Relaxed structures: BaMg3La2

Films of BaMg3La2 were cut with (110) or (101) faces. Each has the bulk's composition, and bare surfaces. Indices refer to the conventional cell of the ordered crystal (P4/mmm). The in-plane lattice was held at the bulk's, and all atoms relaxed.

BaMg3La2 (P4/mmm), relaxed in BLYP (SIESTA):
{"group": "P4/mmm", "cell": {"a": 4.138, "c": 12.414}, "sites": [["Ba", "1a", 0, 0, 0], ["La", "2g", 0, 0, 0.3452], ["Mg", "1d", 0.5, 0.5, 0.5], ["Mg", "2h", 0.5, 0.5, 0.1911]]}

The (110) surface of BaMg3La2 (P4/mmm), 11.3 Å film, relaxed in r2SCAN (our DFT code):
24
Lattice="12.5637 0 0 0 5.7545 0 0 0 21.4508" pbc="T T F"
Ba 0 2.877 5.971
La 4.454 2.877 6.414
La 8.109 2.877 6.414
Mg 2.579 0 6.652
Mg 6.282 0 6.679
Mg 9.985 0 6.652
Mg 2.391 2.877 8.964
Mg 10.173 2.877 8.964
Mg 6.282 2.877 9.163
Ba 0 0 9.29
La 4.311 0 9.529
La 8.252 0 9.529
La 4.311 2.877 11.922
La 8.252 2.877 11.922
Ba 0 2.877 12.161
Mg 6.282 0 12.288
Mg 2.391 0 12.487
Mg 10.173 0 12.487
Mg 2.579 2.877 14.798
Mg 6.282 2.877 14.771
Mg 9.985 2.877 14.798
La 4.454 0 15.037
La 8.109 0 15.037
Ba 0 0 15.48

The (110) surface of BaMg3La2 (P4/mmm), 11.3 Å film, relaxed in PBEsol (our DFT code):
24
Lattice="12.3348 0 0 0 5.6345 0 0 0 21.4508" pbc="T T F"
Ba 0 2.817 6.098
La 4.369 2.817 6.515
La 7.966 2.817 6.515
Mg 2.48 0 6.729
Mg 6.167 0 6.727
Mg 9.854 0 6.729
Mg 2.314 2.817 9.047
Mg 10.021 2.817 9.047
Mg 6.167 2.817 9.229
Ba 0 0 9.335
La 4.234 0 9.522
La 8.1 0 9.522
La 4.234 2.817 11.929
La 8.1 2.817 11.929
Ba 0 2.817 12.116
Mg 6.167 0 12.222
Mg 2.314 0 12.404
Mg 10.021 0 12.404
Mg 2.48 2.817 14.721
Mg 6.167 2.817 14.724
Mg 9.854 2.817 14.721
La 4.369 0 14.936
La 7.966 0 14.936
Ba 0 0 15.353

The (110) surface of BaMg3La2 (P4/mmm), 11.3 Å film, relaxed in BLYP (SIESTA):
24
Lattice="12.4141 0 0 0 5.8517 0 0 0 21.4508" pbc="T T F"
Ba 0 2.926 6.066
Mg 2.459 0 6.31
Mg 6.207 0 6.347
Mg 9.955 0 6.31
La 4.329 2.926 6.636
La 8.086 2.926 6.636
Ba 0 0 9.142
La 4.225 0 9.284
La 8.189 0 9.284
Mg 2.266 2.926 9.257
Mg 10.148 2.926 9.257
Mg 6.207 2.926 9.43
Mg 6.207 0 12.021
Mg 2.266 0 12.193
Mg 10.148 0 12.193
La 4.225 2.926 12.167
La 8.189 2.926 12.167
Ba 0 2.926 12.309
La 4.329 0 14.815
La 8.086 0 14.815
Mg 2.459 2.926 15.141
Mg 6.207 2.926 15.103
Mg 9.955 2.926 15.141
Ba 0 0 15.385

The (101) surface of BaMg3La2 (P4/mmm), 11.4 Å film, relaxed in r2SCAN (our DFT code):
18
Lattice="13.2062 0 0 0 4.069 0 0 0 23.2196" pbc="T T F"
Mg 2.078 2.035 6.608
La 7.643 0 6.888
Ba 12.079 0 7.585
Mg 5.062 2.035 7.745
Mg 9.205 2.035 8.998
La 2.771 0 9.205
La 6.602 0 10.162
Mg 0.34 2.035 10.466
Ba 10.712 0 11.61
Mg 4.109 2.035 11.61
Mg 7.877 2.035 12.754
La 1.615 0 13.058
La 5.446 0 14.015
Mg 12.218 2.035 14.222
Mg 3.155 2.035 15.474
Ba 9.345 0 15.635
La 0.574 0 16.331
Mg 6.139 2.035 16.612

The (101) surface of BaMg3La2 (P4/mmm), 11.4 Å film, relaxed in PBEsol (our DFT code):
18
Lattice="12.9623 0 0 0 3.9842 0 0 0 23.2196" pbc="T T F"
Mg 1.964 1.992 6.709
La 7.541 0 6.957
Ba 11.809 0 7.664
Mg 4.969 1.992 7.801
Mg 9.023 1.992 9.105
La 2.699 0 9.273
La 6.446 0 10.197
Mg 0.295 1.992 10.492
Ba 10.514 0 11.61
Mg 4.033 1.992 11.61
Mg 7.771 1.992 12.728
La 1.62 0 13.022
La 5.366 0 13.947
Mg 12.005 1.992 14.115
Mg 3.096 1.992 15.419
Ba 9.218 0 15.556
La 0.524 0 16.263
Mg 6.102 1.992 16.51

The (101) surface of BaMg3La2 (P4/mmm), 11.4 Å film, relaxed in BLYP (SIESTA):
18
Lattice="13.0849 0 0 0 4.1377 0 0 0 23.2196" pbc="T T F"
Mg 2.051 2.069 6.543
La 7.728 0 6.775
Ba 11.981 0 7.488
Mg 5.16 2.069 7.735
Mg 9.166 2.069 8.944
La 2.792 0 9.152
La 6.594 0 10.261
Mg 0.311 2.069 10.336
Ba 10.613 0 11.61
Mg 4.071 2.069 11.61
Mg 7.83 2.069 12.883
La 1.548 0 12.959
La 5.35 0 14.068
Mg 12.06 2.069 14.276
Mg 2.981 2.069 15.485
Ba 9.245 0 15.732
La 0.414 0 16.445
Mg 6.091 2.069 16.677
